Relaxed structures: CaCu2S2

Films of CaCu2S2 with (11-20) faces were cut to different thicknesses. Each has the bulk's composition, and bare surfaces. The in-plane lattice was held at the bulk's, and all atoms relaxed.

The (11-20) surface of CaCu2S2 (P-3m1), 3.8 Å film, relaxed in HSE06:
10
Lattice="6.5214 0 0 0 6.8123 0 0 0 14.9249" pbc="T T F"
S 1.645 1.146 6.409
S 4.876 5.667 6.409
Ca 0 3.406 6.669
Cu 4.042 0.928 6.906
Cu 2.479 5.884 6.906
Cu 2.479 2.478 8.019
Cu 4.042 4.334 8.019
Ca 0 0 8.256
S 4.876 2.26 8.516
S 1.645 4.552 8.516

The (11-20) surface of CaCu2S2 (P-3m1), 3.8 Å film, relaxed in PBEsol:
10
Lattice="6.432 0 0 0 6.6682 0 0 0 14.9249" pbc="T T F"
S 1.625 1.082 6.384
S 4.807 5.586 6.384
Ca 0 3.334 6.641
Cu 4.005 0.906 6.985
Cu 2.427 5.762 6.985
Cu 2.427 2.428 7.94
Cu 4.005 4.241 7.94
Ca 0 0 8.284
S 4.807 2.252 8.541
S 1.625 4.416 8.541

The (11-20) surface of CaCu2S2 (P-3m1), 3.8 Å film, relaxed in r2SCAN:
10
Lattice="6.5081 0 0 0 6.7445 0 0 0 14.9249" pbc="T T F"
S 1.644 1.103 6.393
S 4.864 5.642 6.393
Ca 0 3.372 6.636
Cu 4.043 0.908 6.985
Cu 2.465 5.836 6.985
Cu 2.465 2.464 7.94
Cu 4.043 4.28 7.94
Ca 0 0 8.289
S 4.864 2.27 8.532
S 1.644 4.475 8.532

The (11-20) surface of CaCu2S2 (P-3m1), 3.8 Å film, relaxed in r2SCAN+D4:
10
Lattice="6.4795 0 0 0 6.7168 0 0 0 14.9249" pbc="T T F"
S 1.634 1.098 6.386
S 4.845 5.619 6.386
Ca 0 3.358 6.629
Cu 4.028 0.909 6.979
Cu 2.451 5.807 6.979
Cu 2.451 2.449 7.946
Cu 4.028 4.268 7.946
Ca 0 0 8.296
S 4.845 2.26 8.539
S 1.634 4.456 8.539

The (11-20) surface of CaCu2S2 (P-3m1), 7.7 Å film, relaxed in HSE06:
20
Lattice="6.5214 0 0 0 6.8123 0 0 0 18.7747" pbc="T T F"
S 1.695 1.18 6.389
S 4.826 5.632 6.389
Ca 0 3.406 6.531
Cu 3.994 0.959 6.838
Cu 2.528 5.853 6.838
Ca 0 0 8.273
Cu 2.368 2.252 8.386
S 4.884 2.311 8.414
S 1.637 4.501 8.414
Cu 4.154 4.561 8.386
S 1.637 1.095 10.361
Cu 4.154 1.155 10.389
Cu 2.368 5.658 10.389
S 4.884 5.717 10.361
Ca 0 3.406 10.501
Cu 2.528 2.447 11.936
Cu 3.994 4.366 11.936
Ca 0 0 12.244
S 4.826 2.226 12.385
S 1.695 4.586 12.385

The (11-20) surface of CaCu2S2 (P-3m1), 7.7 Å film, relaxed in PBEsol:
20
Lattice="6.432 0 0 0 6.6682 0 0 0 18.7747" pbc="T T F"
S 1.701 1.138 6.419
S 4.731 5.53 6.419
Ca 0 3.334 6.559
Cu 3.95 0.942 6.935
Cu 2.482 5.726 6.935
Ca 0 0 8.295
Cu 2.315 2.167 8.424
S 4.802 2.298 8.443
S 1.63 4.37 8.443
Cu 4.117 4.501 8.424
S 1.63 1.036 10.332
S 4.802 5.632 10.332
Cu 4.117 1.167 10.351
Cu 2.315 5.501 10.351
Ca 0 3.334 10.48
Cu 2.482 2.392 11.84
Cu 3.95 4.276 11.84
Ca 0 0 12.216
S 4.731 2.196 12.355
S 1.701 4.472 12.355

The (11-20) surface of CaCu2S2 (P-3m1), 7.7 Å film, relaxed in r2SCAN:
20
Lattice="6.5081 0 0 0 6.7445 0 0 0 18.7747" pbc="T T F"
S 1.714 1.154 6.402
S 4.794 5.591 6.402
Ca 0 3.372 6.528
Cu 3.982 0.948 6.915
Cu 2.526 5.797 6.915
Ca 0 0 8.282
Cu 2.345 2.204 8.406
S 4.862 2.312 8.428
S 1.646 4.433 8.428
Cu 4.163 4.541 8.406
S 1.646 1.061 10.346
S 4.862 5.684 10.346
Cu 4.163 1.168 10.368
Cu 2.345 5.576 10.368
Ca 0 3.372 10.492
Cu 2.526 2.424 11.86
Cu 3.982 4.32 11.86
Ca 0 0 12.247
S 4.794 2.218 12.373
S 1.714 4.526 12.373

The (11-20) surface of CaCu2S2 (P-3m1), 7.7 Å film, relaxed in r2SCAN+D4:
20
Lattice="6.4795 0 0 0 6.7168 0 0 0 18.7747" pbc="T T F"
S 1.705 1.15 6.403
S 4.775 5.567 6.403
Ca 0 3.358 6.524
Cu 3.969 0.947 6.918
Cu 2.511 5.769 6.918
Ca 0 0 8.286
Cu 2.337 2.193 8.413
S 4.845 2.305 8.432
S 1.634 4.412 8.432
Cu 4.142 4.524 8.413
S 1.634 1.054 10.343
S 4.845 5.663 10.343
Cu 4.142 1.166 10.362
Cu 2.337 5.551 10.362
Ca 0 3.358 10.489
Cu 2.511 2.411 11.857
Cu 3.969 4.306 11.857
Ca 0 0 12.25
S 4.775 2.208 12.372
S 1.705 4.508 12.372

The (11-20) surface of CaCu2S2 (P-3m1), 11.5 Å film, relaxed in HSE06:
30
Lattice="6.5214 0 0 0 6.8123 0 0 0 22.6245" pbc="T T F"
S 1.691 1.178 6.344
S 4.83 5.635 6.344
Ca 0 3.406 6.476
Cu 3.992 0.959 6.793
Cu 2.53 5.853 6.793
Ca 0 0 8.259
Cu 2.354 2.245 8.342
Cu 4.168 4.567 8.342
S 4.883 2.309 8.369
S 1.638 4.504 8.369
S 1.67 1.129 10.329
Cu 4.069 1.14 10.332
Cu 2.452 5.672 10.332
S 4.852 5.684 10.329
Ca 0 3.406 10.371
Ca 0 0 12.253
Cu 2.452 2.266 12.293
S 4.852 2.277 12.295
S 1.67 4.535 12.295
Cu 4.069 4.546 12.293
S 1.638 1.098 14.256
Cu 4.168 1.161 14.283
Cu 2.354 5.651 14.283
S 4.883 5.715 14.256
Ca 0 3.406 14.366
Cu 2.53 2.447 15.831
Cu 3.992 4.365 15.831
Ca 0 0 16.149
S 4.83 2.229 16.281
S 1.691 4.584 16.281

The (11-20) surface of CaCu2S2 (P-3m1), 11.5 Å film, relaxed in PBEsol:
30
Lattice="6.432 0 0 0 6.6682 0 0 0 22.6245" pbc="T T F"
S 1.695 1.138 6.414
S 4.737 5.531 6.414
Ca 0 3.334 6.547
Cu 3.949 0.939 6.926
Cu 2.483 5.729 6.926
Ca 0 0 8.326
Cu 2.306 2.177 8.406
S 4.8 2.286 8.439
S 1.632 4.382 8.439
Cu 4.126 4.492 8.406
S 1.675 1.094 10.349
Cu 4.032 1.134 10.338
Cu 2.4 5.535 10.338
S 4.757 5.574 10.349
Ca 0 3.334 10.396
Ca 0 0 12.228
Cu 2.4 2.201 12.286
S 4.757 2.24 12.275
S 1.675 4.428 12.275
Cu 4.032 4.468 12.286
S 1.632 1.048 14.186
Cu 4.126 1.158 14.219
Cu 2.306 5.511 14.219
S 4.8 5.62 14.186
Ca 0 3.334 14.298
Cu 2.483 2.395 15.698
Cu 3.949 4.273 15.698
Ca 0 0 16.077
S 4.737 2.197 16.21
S 1.695 4.472 16.21

The (11-20) surface of CaCu2S2 (P-3m1), 11.5 Å film, relaxed in r2SCAN:
30
Lattice="6.5081 0 0 0 6.7445 0 0 0 22.6245" pbc="T T F"
S 1.709 1.153 6.376
S 4.799 5.592 6.376
Ca 0 3.372 6.493
Cu 3.981 0.946 6.886
Cu 2.527 5.798 6.886
Ca 0 0 8.289
Cu 2.335 2.208 8.372
S 4.861 2.303 8.402
S 1.647 4.441 8.402
Cu 4.174 4.536 8.372
S 1.689 1.111 10.338
Cu 4.068 1.141 10.332
Cu 2.44 5.603 10.332
S 4.82 5.634 10.338
Ca 0 3.372 10.383
Ca 0 0 12.242
Cu 2.44 2.231 12.292
S 4.82 2.262 12.286
S 1.689 4.483 12.286
Cu 4.068 4.514 12.292
S 1.647 1.069 14.222
S 4.861 5.675 14.222
Cu 4.174 1.164 14.253
Ca 0 3.372 14.335
Cu 2.335 5.581 14.253
Cu 2.527 2.426 15.738
Cu 3.981 4.318 15.738
Ca 0 0 16.131
S 4.799 2.219 16.249
S 1.709 4.525 16.249

The (11-20) surface of CaCu2S2 (P-3m1), 11.5 Å film, relaxed in r2SCAN+D4:
30
Lattice="6.4795 0 0 0 6.7168 0 0 0 22.6245" pbc="T T F"
S 1.7 1.15 6.385
S 4.78 5.567 6.385
Ca 0 3.358 6.499
Cu 3.967 0.945 6.896
Cu 2.512 5.772 6.896
Ca 0 0 8.3
Cu 2.328 2.199 8.387
S 4.843 2.295 8.414
S 1.636 4.422 8.414
Cu 4.151 4.518 8.387
S 1.678 1.104 10.341
Cu 4.053 1.138 10.339
Cu 2.426 5.578 10.339
S 4.802 5.613 10.341
Ca 0 3.358 10.386
Ca 0 0 12.239
Cu 2.426 2.22 12.286
S 4.802 2.254 12.284
S 1.678 4.462 12.284
Cu 4.053 4.497 12.286
S 1.636 1.064 14.211
Cu 4.151 1.159 14.238
Cu 2.328 5.557 14.238
S 4.843 5.653 14.211
Ca 0 3.358 14.324
Cu 2.512 2.413 15.729
Cu 3.967 4.304 15.729
Ca 0 0 16.126
S 4.78 2.209 16.24
S 1.7 4.508 16.24

The (11-20) surface of CaCu2S2 (P-3m1), 15.4 Å film, relaxed in HSE06:
40
Lattice="6.5214 0 0 0 6.8123 0 0 0 26.4743" pbc="T T F"
S 1.691 1.177 6.301
S 4.831 5.635 6.301
Ca 0 3.406 6.433
Cu 3.991 0.959 6.751
Cu 2.53 5.853 6.751
Ca 0 0 8.219
Cu 2.352 2.243 8.301
S 4.882 2.308 8.327
S 1.64 4.504 8.327
Cu 4.17 4.569 8.301
S 1.666 1.128 10.288
Cu 4.065 1.137 10.287
Ca 0 3.406 10.32
Cu 2.457 5.676 10.287
S 4.856 5.684 10.288
Ca 0 0 12.241
Cu 2.443 2.267 12.25
S 4.852 2.272 12.253
S 1.67 4.541 12.253
Cu 4.078 4.546 12.25
S 1.67 1.135 14.221
Cu 4.078 1.139 14.224
Ca 0 3.406 14.233
Cu 2.443 5.673 14.224
S 4.852 5.678 14.221
Ca 0 0 16.154
Cu 2.457 2.27 16.187
S 4.856 2.278 16.186
S 1.666 4.534 16.186
Cu 4.065 4.543 16.187
S 1.64 1.098 18.147
S 4.882 5.715 18.147
Cu 4.17 1.163 18.174
Cu 2.352 5.649 18.174
Ca 0 3.406 18.255
Cu 2.53 2.447 19.724
Cu 3.991 4.365 19.724
Ca 0 0 20.041
S 4.831 2.229 20.173
S 1.691 4.583 20.173

The (11-20) surface of CaCu2S2 (P-3m1), 15.4 Å film, relaxed in PBEsol:
40
Lattice="6.432 0 0 0 6.6682 0 0 0 26.4743" pbc="T T F"
S 1.694 1.137 6.413
S 4.738 5.531 6.413
Ca 0 3.334 6.547
Cu 3.949 0.939 6.925
Cu 2.483 5.729 6.925
Ca 0 0 8.328
Cu 2.304 2.175 8.405
S 4.798 2.286 8.439
S 1.634 4.382 8.439
Cu 4.128 4.493 8.405
Cu 4.026 1.127 10.334
Cu 2.406 5.541 10.334
S 1.667 1.094 10.35
Ca 0 3.334 10.388
S 4.765 5.574 10.35
Ca 0 0 12.264
Cu 2.393 2.215 12.271
S 4.756 2.226 12.274
S 1.676 4.442 12.274
Cu 4.039 4.453 12.271
S 1.676 1.108 14.201
Cu 4.039 1.119 14.203
Ca 0 3.334 14.21
Cu 2.393 5.549 14.203
S 4.756 5.56 14.201
Ca 0 0 16.086
Cu 2.406 2.207 16.14
S 4.765 2.24 16.124
S 1.667 4.428 16.124
Cu 4.026 4.461 16.14
S 1.634 1.048 18.035
S 4.798 5.62 18.035
Cu 4.128 1.159 18.069
Ca 0 3.334 18.147
Cu 2.304 5.509 18.069
Cu 2.483 2.395 19.549
Cu 3.949 4.273 19.549
Ca 0 0 19.927
S 4.738 2.197 20.062
S 1.694 4.471 20.062

The (11-20) surface of CaCu2S2 (P-3m1), 15.4 Å film, relaxed in r2SCAN:
40
Lattice="6.5081 0 0 0 6.7445 0 0 0 26.4743" pbc="T T F"
S 1.708 1.153 6.352
S 4.8 5.592 6.352
Ca 0 3.372 6.471
Cu 3.981 0.946 6.863
Cu 2.527 5.798 6.863
Ca 0 0 8.269
Cu 2.333 2.207 8.35
Cu 4.176 4.538 8.35
S 4.859 2.303 8.38
S 1.649 4.442 8.38
S 1.683 1.111 10.317
Cu 4.063 1.136 10.307
Cu 2.445 5.609 10.307
S 4.825 5.634 10.317
Ca 0 3.372 10.352
Ca 0 0 12.252
Cu 2.432 2.242 12.26
S 4.819 2.251 12.263
S 1.689 4.494 12.263
Cu 4.076 4.503 12.26
S 1.689 1.122 14.211
Cu 4.076 1.13 14.214
Ca 0 3.372 14.222
Cu 2.432 5.614 14.214
S 4.819 5.623 14.211
Ca 0 0 16.122
Cu 2.445 2.237 16.167
S 4.825 2.261 16.158
S 1.683 4.483 16.158
Cu 4.063 4.508 16.167
S 1.649 1.07 18.094
Cu 4.176 1.166 18.125
Cu 2.333 5.579 18.125
S 4.859 5.675 18.094
Ca 0 3.372 18.206
Cu 2.527 2.426 19.611
Cu 3.981 4.318 19.611
Ca 0 0 20.004
S 4.8 2.22 20.122
S 1.708 4.525 20.122

The (11-20) surface of CaCu2S2 (P-3m1), 15.4 Å film, relaxed in r2SCAN+D4:
40
Lattice="6.4795 0 0 0 6.7168 0 0 0 26.4743" pbc="T T F"
S 1.699 1.149 6.369
S 4.78 5.567 6.369
Ca 0 3.358 6.484
Cu 3.967 0.945 6.88
Cu 2.513 5.772 6.88
Ca 0 0 8.288
Cu 2.326 2.197 8.373
S 4.841 2.294 8.4
S 1.639 4.423 8.4
Cu 4.154 4.52 8.373
S 1.672 1.105 10.328
Cu 4.048 1.133 10.321
Cu 2.432 5.584 10.321
S 4.807 5.612 10.328
Ca 0 3.358 10.363
Ca 0 0 12.257
Cu 2.419 2.233 12.263
S 4.801 2.242 12.268
S 1.679 4.475 12.268
Cu 4.06 4.484 12.263
S 1.679 1.117 14.206
Cu 4.06 1.126 14.211
Ca 0 3.358 14.218
Cu 2.419 5.591 14.211
S 4.801 5.6 14.206
Ca 0 0 16.111
S 4.807 2.254 16.146
S 1.672 4.463 16.146
Cu 2.432 2.226 16.153
Cu 4.048 4.491 16.153
S 1.639 1.064 18.075
Cu 4.154 1.161 18.101
Cu 2.326 5.555 18.101
S 4.841 5.652 18.075
Ca 0 3.358 18.187
Cu 2.513 2.413 19.594
Cu 3.967 4.304 19.594
Ca 0 0 19.99
S 4.78 2.209 20.105
S 1.699 4.508 20.105
